Relaxed structures: SiC

In SiC, one Si atom in 24 (site 2 of 3) was replaced by Nb or Re. All runs used one cell of 48 atoms, in which the atoms and the lattice relaxed.

Nb substituting for Si (site 2 of 3) in SiC (P63mc), 1 in 24, spin-polarized, relaxed in r2SCAN:
{"group": "P3m1", "cell": {"a": 6.188, "c": 15.221}, "sites": [["C", "1a", 0, 0, 0.2917], ["C", "1a", 0, 0, 0.9731], ["C", "1b", "1/3", "2/3", 0.1263], ["C", "1b", "1/3", "2/3", 0.6207], ["C", "1c", "2/3", "1/3", 0.4579], ["C", "1c", "2/3", "1/3", 0.7911], ["C", "3d", 0.0006, 0.5003, 0.2929], ["C", "3d", 0.1662, 0.3324, 0.4576], ["C", "3d", 0.1762, 0.3524, 0.7868], ["C", "3d", 0.3338, 0.1669, 0.6244], ["C", "3d", 0.3364, 0.1682, 0.1282], ["C", "3d", 0.5001, 0.0002, 0.9586], ["Nb", "1a", 0, 0, 0.8376], ["Si", "1a", 0, 0, 0.1673], ["Si", "1b", "1/3", "2/3", 0.0007], ["Si", "1b", "1/3", "2/3", 0.4976], ["Si", "1c", "2/3", "1/3", 0.3336], ["Si", "1c", "2/3", "1/3", 0.6659], ["Si", "3d", 0.1663, 0.3326, 0.3335], ["Si", "3d", 0.1682, 0.3365, 0.6638], ["Si", "3d", 0.3337, 0.1668, 0.4994], ["Si", "3d", 0.3371, 0.1686, 0.0038], ["Si", "3d", 0.5, 0, 0.1689], ["Si", "3d", 0.5004, 0.0008, 0.8327]]}

Nb substituting for Si (site 2 of 3) in SiC (P63mc), 1 in 24, spin-polarized, relaxed in PBEsol (doubtful):
{"group": "P3m1", "cell": {"a": 6.185, "c": 15.206}, "sites": [["C", "1a", 0, 0, 0.2915], ["C", "1a", 0, 0, 0.9734], ["C", "1b", "1/3", "2/3", 0.126], ["C", "1b", "1/3", "2/3", 0.6213], ["C", "1c", "2/3", "1/3", 0.4578], ["C", "1c", "2/3", "1/3", 0.791], ["C", "3d", 0.0006, 0.5003, 0.2928], ["C", "3d", 0.1662, 0.3324, 0.4576], ["C", "3d", 0.1749, 0.3499, 0.7871], ["C", "3d", 0.3339, 0.167, 0.6244], ["C", "3d", 0.3364, 0.1682, 0.1279], ["C", "3d", 0.5001, 0.0001, 0.9585], ["Nb", "1a", 0, 0, 0.8395], ["Si", "1a", 0, 0, 0.1669], ["Si", "1b", "1/3", "2/3", 0.0005], ["Si", "1b", "1/3", "2/3", 0.4977], ["Si", "1c", "2/3", "1/3", 0.3335], ["Si", "1c", "2/3", "1/3", 0.6658], ["Si", "3d", 0.0002, 0.5001, 0.1687], ["Si", "3d", 0.1663, 0.3325, 0.3335], ["Si", "3d", 0.1678, 0.3357, 0.6638], ["Si", "3d", 0.3338, 0.1669, 0.4994], ["Si", "3d", 0.3388, 0.1694, 0.0036], ["Si", "3d", 0.5013, 0.0027, 0.8328]]}

Nb substituting for Si (site 2 of 3) in SiC (P63mc), 1 in 24, spin-polarized, relaxed in r2SCAN+D3(BJ)-ATM:
{"group": "P3m1", "cell": {"a": 6.173, "c": 15.184}, "sites": [["C", "1a", 0, 0, 0.2917], ["C", "1a", 0, 0, 0.9732], ["C", "1b", "1/3", "2/3", 0.1263], ["C", "1b", "1/3", "2/3", 0.6207], ["C", "1c", "2/3", "1/3", 0.4578], ["C", "1c", "2/3", "1/3", 0.7911], ["C", "3d", 0.0006, 0.5003, 0.2929], ["C", "3d", 0.1662, 0.3324, 0.4576], ["C", "3d", 0.1762, 0.3524, 0.7868], ["C", "3d", 0.3338, 0.1669, 0.6244], ["C", "3d", 0.3364, 0.1682, 0.1282], ["C", "3d", 0.5001, 0.0002, 0.9586], ["Nb", "1a", 0, 0, 0.8377], ["Si", "1a", 0, 0, 0.1672], ["Si", "1b", "1/3", "2/3", 0.0007], ["Si", "1b", "1/3", "2/3", 0.4976], ["Si", "1c", "2/3", "1/3", 0.3336], ["Si", "1c", "2/3", "1/3", 0.6659], ["Si", "3d", 0, 0.5, 0.1689], ["Si", "3d", 0.1663, 0.3326, 0.3335], ["Si", "3d", 0.1682, 0.3364, 0.6637], ["Si", "3d", 0.3337, 0.1668, 0.4994], ["Si", "3d", 0.3373, 0.1686, 0.0039], ["Si", "3d", 0.5005, 0.0009, 0.8328]]}

Re substituting for Si (site 2 of 3) in SiC (P63mc), 1 in 24, relaxed in r2SCAN:
{"group": "P3m1", "cell": {"a": 6.181, "c": 15.199}, "sites": [["C", "1a", 0, 0, 0.292], ["C", "1a", 0, 0, 0.9681], ["C", "1b", "1/3", "2/3", 0.1261], ["C", "1b", "1/3", "2/3", 0.622], ["C", "1c", "2/3", "1/3", 0.4579], ["C", "1c", "2/3", "1/3", 0.7915], ["C", "3d", 0.0004, 0.5002, 0.2926], ["C", "3d", 0.1663, 0.3327, 0.4578], ["C", "3d", 0.1722, 0.3444, 0.7883], ["C", "3d", 0.3339, 0.167, 0.6246], ["C", "3d", 0.3353, 0.1676, 0.1277], ["C", "3d", 0.5001, 0.0002, 0.9588], ["Re", "1a", 0, 0, 0.8359], ["Si", "1a", 0, 0, 0.1675], ["Si", "1b", "1/3", "2/3", 0.0006], ["Si", "1b", "1/3", "2/3", 0.4982], ["Si", "1c", "2/3", "1/3", 0.3335], ["Si", "1c", "2/3", "1/3", 0.6664], ["Si", "3d", 0.0001, 0.5001, 0.1684], ["Si", "3d", 0.1664, 0.3328, 0.3335], ["Si", "3d", 0.1677, 0.3354, 0.6641], ["Si", "3d", 0.3338, 0.1669, 0.4995], ["Si", "3d", 0.3365, 0.1683, 0.003], ["Si", "3d", 0.5011, 0.0023, 0.8335]]}

Re substituting for Si (site 2 of 3) in SiC (P63mc), 1 in 24, relaxed in PBEsol:
{"group": "P3m1", "cell": {"a": 6.179, "c": 15.192}, "sites": [["C", "1a", 0, 0, 0.2918], ["C", "1a", 0, 0, 0.9682], ["C", "1b", "1/3", "2/3", 0.1259], ["C", "1b", "1/3", "2/3", 0.6223], ["C", "1c", "2/3", "1/3", 0.4578], ["C", "1c", "2/3", "1/3", 0.7914], ["C", "3d", 0.0005, 0.5003, 0.2926], ["C", "3d", 0.1663, 0.3326, 0.4578], ["C", "3d", 0.1712, 0.3425, 0.7884], ["C", "3d", 0.3341, 0.1671, 0.6246], ["C", "3d", 0.3353, 0.1676, 0.1276], ["C", "3d", 0.5001, 0.0002, 0.9588], ["Re", "1a", 0, 0, 0.8368], ["Si", "1a", 0, 0, 0.1673], ["Si", "1b", "1/3", "2/3", 0.0005], ["Si", "1b", "1/3", "2/3", 0.4982], ["Si", "1c", "2/3", "1/3", 0.3334], ["Si", "1c", "2/3", "1/3", 0.6663], ["Si", "3d", 0.0002, 0.5001, 0.1683], ["Si", "3d", 0.1664, 0.3328, 0.3335], ["Si", "3d", 0.1674, 0.3348, 0.6641], ["Si", "3d", 0.3339, 0.1669, 0.4995], ["Si", "3d", 0.3374, 0.1687, 0.0029], ["Si", "3d", 0.5015, 0.0031, 0.8338]]}

Re substituting for Si (site 2 of 3) in SiC (P63mc), 1 in 24, relaxed in r2SCAN+D3(BJ)-ATM:
{"group": "P3m1", "cell": {"a": 6.166, "c": 15.163}, "sites": [["C", "1a", 0, 0, 0.2919], ["C", "1a", 0, 0, 0.9684], ["C", "1b", "1/3", "2/3", 0.1261], ["C", "1b", "1/3", "2/3", 0.622], ["C", "1c", "2/3", "1/3", 0.4579], ["C", "1c", "2/3", "1/3", 0.7915], ["C", "3d", 0.0005, 0.5002, 0.2926], ["C", "3d", 0.1663, 0.3326, 0.4578], ["C", "3d", 0.1722, 0.3445, 0.7882], ["C", "3d", 0.334, 0.167, 0.6245], ["C", "3d", 0.3353, 0.1677, 0.1277], ["C", "3d", 0.5001, 0.0002, 0.9588], ["Re", "1a", 0, 0, 0.8362], ["Si", "1a", 0, 0, 0.1675], ["Si", "1b", "1/3", "2/3", 0.0006], ["Si", "1b", "1/3", "2/3", 0.4982], ["Si", "1c", "2/3", "1/3", 0.3335], ["Si", "1c", "2/3", "1/3", 0.6664], ["Si", "3d", 0.0002, 0.5001, 0.1684], ["Si", "3d", 0.1664, 0.3328, 0.3335], ["Si", "3d", 0.1677, 0.3354, 0.6641], ["Si", "3d", 0.3338, 0.1669, 0.4995], ["Si", "3d", 0.3367, 0.1684, 0.003], ["Si", "3d", 0.5012, 0.0023, 0.8336]]}
